Relaxed structures: BiRuO3

In BiRuO3, every Ru atom was replaced by Al, Sc, Ti or Fe. Each began in the structure of BiRuO3, and the atoms and the lattice relaxed within its symmetry.

BiFeO3 (R3m), spin-polarized, not the ground state, unstable to distortion according to a learned potential, relaxed in PBE (VASP):
{"group": "R3m", "cell": {"a": 5.553, "c": 7.078}, "sites": [["Bi", "3a", 0, 0, 0.5218], ["Fe", "3a", 0, 0, 0.9428], ["O", "9b", 0.0118, 0.5059, 0.4208]]}

BiFeO3 (R3m), held on the lattice of BiRuO3, spin-polarized, relaxed in PBE (VASP):
{"group": "R3m", "cell": {"a": 5.782, "c": 6.964}, "sites": [["Bi", "3a", 0, 0, 0.5266], ["Fe", "3a", 0, 0, 0.95], ["O", "9b", 0.0148, 0.5074, 0.4169]]}
